Relaxed structures: Ca2Ge

Films of Ca2Ge with (010) faces were cut to different thicknesses. Each has the bulk's composition, and bare surfaces. The in-plane lattice was held at the bulk's, and all atoms relaxed.

Ca2Ge (Pnma), relaxed in r2SCAN (VASP):
{"group": "Pnma", "cell": {"a": 7.658, "b": 4.84, "c": 9.022}, "sites": [["Ca", "4c", 0.0188, 0.25, 0.1771], ["Ca", "4c", 0.1533, 0.25, 0.5757], ["Ge", "4c", 0.2464, 0.75, 0.3966]]}

Ca2Ge (Pnma), relaxed in PBEsol (GPAW):
{"group": "Pnma", "cell": {"a": 7.525, "b": 4.817, "c": 8.975}, "sites": [["Ca", "4c", 0.0191, 0.25, 0.1802], ["Ca", "4c", 0.1564, 0.25, 0.5747], ["Ge", "4c", 0.2479, 0.75, 0.3959]]}

The (010) surface of Ca2Ge (Pnma), 4.8 Å film, relaxed in r2SCAN (VASP):
12
Lattice="9.0219 0 0 0 7.6577 0 0 0 15.4077" pbc="T T F"
Ca 1.127 3.173 6.415
Ca 5.64 3.171 6.413
Ca 3.384 7.002 6.415
Ca 7.893 7 6.413
Ge 3.383 1.916 7.704
Ge 7.894 1.913 7.704
Ge 1.128 5.745 7.704
Ge 5.639 5.741 7.704
Ca 1.129 0.658 8.995
Ca 5.638 0.656 8.993
Ca 3.382 4.487 8.995
Ca 7.895 4.484 8.993

The (010) surface of Ca2Ge (Pnma), 4.8 Å film, relaxed in PBEsol (GPAW):
12
Lattice="8.9747 0 0 0 7.5251 0 0 0 15.4077" pbc="T T F"
Ca 1.123 3.107 6.401
Ca 5.608 3.104 6.398
Ca 3.365 6.869 6.401
Ca 7.854 6.867 6.398
Ge 3.366 1.882 7.706
Ge 7.853 1.88 7.702
Ge 1.122 5.645 7.706
Ge 5.609 5.643 7.702
Ca 1.121 0.658 9.009
Ca 5.61 0.656 9.007
Ca 3.366 4.421 9.009
Ca 7.852 4.418 9.007

The (010) surface of Ca2Ge (Pnma), 7.2 Å film, relaxed in r2SCAN (VASP):
18
Lattice="9.0219 0 0 0 7.6577 0 0 0 17.8153" pbc="T T F"
Ca 1.175 2.862 5.991
Ca 3.336 6.691 5.991
Ge 3.82 1.897 6.471
Ge 0.691 5.726 6.471
Ca 6.184 3.589 6.879
Ca 7.348 7.418 6.879
Ca 1.444 0.176 8.908
Ca 4.976 0.935 8.908
Ge 8.012 1.893 8.908
Ca 3.067 4.005 8.908
Ca 8.557 4.764 8.908
Ge 5.521 5.722 8.908
Ca 6.184 3.589 10.937
Ca 7.348 7.418 10.937
Ge 3.82 1.897 11.345
Ge 0.691 5.726 11.345
Ca 1.175 2.862 11.824
Ca 3.336 6.691 11.824

The (010) surface of Ca2Ge (Pnma), 7.2 Å film, relaxed in PBEsol (GPAW):
18
Lattice="8.9747 0 0 0 7.5251 0 0 0 17.8153" pbc="T T F"
Ca 1.126 2.754 6.045
Ca 3.361 6.517 6.045
Ge 3.804 1.874 6.464
Ge 0.684 5.637 6.464
Ca 6.168 3.556 6.864
Ca 7.294 7.319 6.864
Ca 1.464 0.156 8.908
Ca 4.959 0.968 8.908
Ge 7.996 1.866 8.908
Ca 3.024 3.919 8.908
Ca 8.503 4.731 8.908
Ge 5.466 5.629 8.908
Ca 6.168 3.556 10.951
Ca 7.294 7.319 10.951
Ge 3.804 1.874 11.352
Ge 0.684 5.637 11.352
Ca 1.126 2.754 11.771
Ca 3.361 6.517 11.771

The (010) surface of Ca2Ge (Pnma), 9.6 Å film, relaxed in r2SCAN (VASP):
24
Lattice="9.0219 0 0 0 7.6577 0 0 0 20.223" pbc="T T F"
Ca 1.034 2.867 6.135
Ca 3.477 6.696 6.135
Ge 3.73 1.923 6.667
Ge 0.781 5.752 6.667
Ca 6.151 3.606 6.807
Ca 7.382 7.435 6.807
Ca 1.566 0.205 8.745
Ge 8.143 2.006 8.678
Ca 2.945 4.034 8.745
Ge 5.39 5.835 8.678
Ca 5.205 1.167 9.032
Ca 8.328 4.996 9.032
Ca 0.694 2.661 11.191
Ca 3.817 6.49 11.191
Ge 3.632 1.822 11.545
Ca 6.077 3.624 11.478
Ge 0.879 5.651 11.545
Ca 7.456 7.453 11.478
Ca 1.64 0.222 13.416
Ca 2.871 4.051 13.416
Ge 8.241 1.906 13.556
Ge 5.292 5.735 13.556
Ca 5.545 0.962 14.088
Ca 7.988 4.791 14.088

The (010) surface of Ca2Ge (Pnma), 9.6 Å film, relaxed in PBEsol (GPAW):
24
Lattice="8.9747 0 0 0 7.5251 0 0 0 20.223" pbc="T T F"
Ca 1.021 2.735 6.136
Ca 3.466 6.498 6.136
Ge 3.744 1.867 6.644
Ge 0.743 5.629 6.644
Ca 6.164 3.554 6.781
Ca 7.298 7.317 6.781
Ca 1.589 0.163 8.738
Ge 8.12 1.955 8.677
Ca 2.898 3.926 8.738
Ge 5.342 5.717 8.677
Ca 5.187 1.186 9.044
Ca 8.275 4.948 9.044
Ca 0.7 2.577 11.179
Ca 3.788 6.34 11.179
Ge 3.633 1.808 11.546
Ca 6.077 3.599 11.485
Ge 0.855 5.571 11.546
Ca 7.385 7.362 11.485
Ca 1.677 0.209 13.442
Ca 2.81 3.971 13.442
Ge 8.232 1.896 13.579
Ge 5.231 5.658 13.579
Ca 5.508 1.027 14.087
Ca 7.954 4.79 14.087
